Computed properties of CsNaCd8Bi6 (Pmmm)

The starting structure is that of CsCd4As3 (P4/mmm), with As replaced by Bi and half of the Cs replaced by Na in one ordered arrangement.

How was it computed?
We optimised the atoms and lattice with plane-wave PBE in VASP, keeping the symmetry. For comparison we relaxed it with the machine-learned potential PET-OMat-S.

Computing times, on virtual CPUs of a shared server
Method | k-points | One run
PBE (VASP) | 7×3×3 | 3.4 min on 6 CPUs
PET-OMat-S | n/a | under 1 s on 1 CPU
One run is the wall time to compute the 16-atom cell from scratch, at fixed geometry with those k-points, plus any analysis of its bands, orbitals and charges, which differs between methods.

A machine-learned potential finds that this structure, once disturbed, distorts and gains at least 14 meV per atom. The density of states is a broadened average over interpolated bands, and can be 20% or more from the value at the Fermi level itself. The k-mesh alone can make changes of about 3% in the density of states, so its trend here is hardly resolved.

Where are the atoms?
The crystal is orthorhombic (Pmmm). Its primitive cell in POSCAR format:
CsNaCd8Bi6
1.0
-4.9067 0 0
0 -9.7853 0
0 0 11.1944
Na Cd Cs Bi
1 8 1 6
Direct
0 0.5 0.5
0 0.2517 0.8265
0.5 0 0.8223
0 0.2517 0.1735
0.5 0 0.1777
0 0.7483 0.8265
0.5 0.5 0.8329
0 0.7483 0.1735
0.5 0.5 0.1671
0 0 0.5
0.5 0.2588 0.6693
0.5 0.2588 0.3307
0 0 0
0.5 0.7412 0.6693
0.5 0.7412 0.3307
0 0.5 0

What does the calculation predict?
Property | PBE | PET-OMat-S
Formation energy (eV/atom) | −0.076 | −0.059
Volume per atom (Å³) | 33.59 | 33.67
Density of states within 0.4 eV of E_F (states/eV per atom) | 0.29 | n/a

It has no band gap in PBE, and the states at the Fermi level are mainly Bi p and Cd s.

What is known of its stability?
At 0 K, PET-OMat-S finds it unstable, with imaginary vibration at the zone centre (down to 52i cm⁻¹).